Relaxed structures: ZnAl6SnN8

In ZnAl6SnN8, one N atom in 16 (site 4 of 6) was replaced by C or O. All runs used one cell of 32 atoms, in which the atoms and the lattice relaxed.

C substituting for N (site 4 of 6) in ZnAl6SnN8 (Pm), 1 in 16, spin-polarized, relaxed in PBE (VASP):
32
Lattice="-5.1972 0 -5.5368 5.21 0 -5.5423 5.2036 -6.3849 -0.0027" pbc="T T T"
N 0.648 -1.615 -10.158
N 3.295 -3.214 -9.328
Al 0.04 0 -9.291
N 0.522 -3.193 -7.392
Zn 2.571 -3.172 -7.425
N 5.726 -3.192 -7.395
Sn -2.568 0 -7.352
N 0.465 0 -7.372
Sn 2.594 0 -7.414
Al -0.004 -4.74 -6.441
N 3.308 -4.737 -6.357
Al 5.209 -4.732 -6.425
Al 0.006 -1.653 -6.423
N -1.895 -1.648 -6.354
Al 5.199 -1.644 -6.444
N 3.306 -1.609 -6.347
N 0.641 -4.769 -4.619
N 5.9 -4.777 -4.617
Al 7.818 -4.754 -4.611
Al 2.576 -4.7 -4.617
Al -2.628 -1.685 -4.615
N 0.696 -1.608 -4.615
Al 2.614 -1.63 -4.609
N 3.289 -3.171 -3.788
C -1.927 0 -3.83
Al 0.045 0 -3.762
N 3.281 0 -3.792
Al -0.007 -3.182 -3.684
Al 5.196 -3.203 -3.686
Zn 2.565 -3.213 -1.886
N 0.526 0 -1.843
N 3.299 -4.776 -0.807

O substituting for N (site 4 of 6) in ZnAl6SnN8 (Pm), 1 in 16, spin-polarized, relaxed in PBE (VASP):
32
Lattice="-5.1278 0 -5.5332 5.2324 0 -5.6246 5.1801 -6.3549 -0.0457" pbc="T T T"
N 0.772 -1.569 -10.209
N 3.37 -3.158 -9.413
Al 0.093 0 -9.318
N 5.75 -3.177 -7.477
Zn 2.623 -3.133 -7.499
N 0.57 -3.178 -7.431
Sn -2.502 0 -7.404
N 0.424 0 -7.386
Sn 2.599 0 -7.449
Al 0.05 -4.726 -6.478
Al 5.196 -4.696 -6.508
Al 0.016 -1.659 -6.463
Al 5.23 -1.629 -6.523
N 3.304 -4.714 -6.431
N -1.877 -1.641 -6.385
N 3.354 -1.597 -6.38
Al 2.639 -4.696 -4.697
N 5.895 -4.743 -4.69
Al 7.827 -4.705 -4.706
Al -2.541 -1.659 -4.651
Al 2.646 -1.65 -4.66
N 0.72 -4.786 -4.63
N 0.715 -1.612 -4.645
O -1.726 0 -4.091
N 3.318 -3.197 -3.834
Al 0.126 0 -3.82
N 3.274 0 -3.846
Al 0.042 -3.184 -3.688
Al 5.222 -3.171 -3.734
Zn 2.571 -3.222 -1.921
N 0.493 0 -1.903
N 3.302 -4.758 -0.801
